Relaxed structures: HgZnS2

Shear strain was applied to HgZnS2 between [1-100] and [11-20]. The strain is the decrease of the right angle between them, in hundredths of a radian. Indices refer to the conventional cell of the ordered crystal (P3m1). Only the atoms relaxed in the strained cells.

HgZnS2 (P3m1), +2.25% shear strain between [1-100] and [11-20], relaxed in PBEsol (VASP):
8
Lattice="3.4459 2.0152 0 -3.4015 1.9382 0 0 0 13.1441" pbc="T T T"
S 0.047 3.924 0.863
Hg 0.043 3.919 3.362
S -1.12 1.962 4.411
Zn -1.124 1.986 6.715
S 1.16 2.027 7.406
Zn 1.167 1.998 9.731
S -1.116 1.958 10.431
Hg -1.117 1.967 12.943

HgZnS2 (P3m1), +4.5% shear strain between [1-100] and [11-20], relaxed in PBEsol (VASP):
8
Lattice="3.4682 2.0537 0 -3.3792 1.8996 0 0 0 13.1441" pbc="T T T"
S 0.094 3.886 0.863
Hg 0.088 3.884 3.363
S -1.099 1.948 4.411
Zn -1.101 1.999 6.714
S 1.181 2.081 7.407
Zn 1.186 2.027 9.73
S -1.096 1.945 10.431
Hg -1.092 1.946 12.943

HgZnS2 (P3m1), +6.75% shear strain between [1-100] and [11-20], relaxed in PBEsol (VASP):
8
Lattice="3.4904 2.0922 0 -3.357 1.8611 0 0 0 13.1441" pbc="T T T"
S 0.147 3.857 0.863
Hg 0.135 3.842 3.363
S -1.077 1.928 4.411
Zn -1.087 2.01 6.713
S 1.195 2.134 7.407
Zn 1.207 2.052 9.729
S -1.074 1.93 10.431
Hg -1.061 1.936 12.944
